Orthorhombic HgGe2Sn2Te5 from first principles

This crystal was modelled from MgPb2Sn2Se5 (Imm2; itself made from PbSe by substitution) by replacing Se by Te, then replacing Mg by Hg, then replacing Pb by Ge.

The geometry is from r2SCAN (our DFT code, 500 eV cutoff) under symmetry constraints. Values from the hybrid HSE06 (our DFT code), PBEsol (our DFT code) and the machine-learned potential PET-OMAD-S follow a separate relaxation.

Computing times, on virtual CPUs of a shared AMD EPYC server
Method | k-points | One run
r2SCAN (our DFT code) | 7×7×7 | 2.9 min on 2 CPUs
PBEsol (our DFT code) | 7×7×7 | 2.6 min on 1 CPU
v2-sregTM (VASP) | 7×7×7 | not given
r2SCAN+SOC (our DFT code) | 7×7×7 | 6.6 min on 6 CPUs
HSE06 (our DFT code) | 7×7×7 | 2.5 min on 16 CPUs
HISS (our DFT code) | 7×7×7 | 94 s on 16 CPUs
PET-OMAD-S | n/a | under 1 s on 1 CPU
One run is the wall time to compute the 10-atom cell from scratch, at fixed geometry with those k-points, plus any analysis of its bands, orbitals and charges, which differs between methods.

A machine-learned potential finds that this structure, once disturbed, distorts and gains at least 7 meV per atom. HSE06 tends to make a metal's bands too wide and its moments too large, so a GGA is often nearer to measurement. The density of states is a broadened average over interpolated bands, and can be 20% or more from the value at the Fermi level itself. A review of the runs doubts the density of states from HISS (our DFT code), as this method may have relaxed the cell to another structure than the given one.

Property | r2SCAN | HSE06 | PBEsol | PET-OMAD-S
Formation energy (eV/atom) | −0.108 | −0.122 | −0.154 | −0.165
Volume per atom (Å³) | 29.33 | 29.19 | 28.00 | 28.02
Density of states at E_F (states/eV per atom) | 0.28 | 0.22 | 0.30 | n/a
Highest phonon at Γ (cm⁻¹) | 144 | n/a | 135 | 133

It has no band gap in r2SCAN. It has none in HSE06 or HISS either.

At 0 K, r2SCAN finds it unstable, with imaginary vibration at the zone centre (down to 86i cm⁻¹).

Orthorhombic, Imm2 (No. 44), with a = 4.344 Å, b = 6.091 Å, c = 22.168 Å
Hg 2a (0, 0, 0.4020)
Te 2b (1/2, 0, 0.2922), 2b (0, 1/2, 0.2024), 2b (1/2, 0, 0.0988), 2b (0, 1/2, 0.0003), 2b (0, 1/2, 0.3900)
Sn 2a (0, 0, 0.0019), 2a (0, 0, 0.6034)
Ge 2a (0, 0, 0.8011), 2a (0, 0, 0.2079)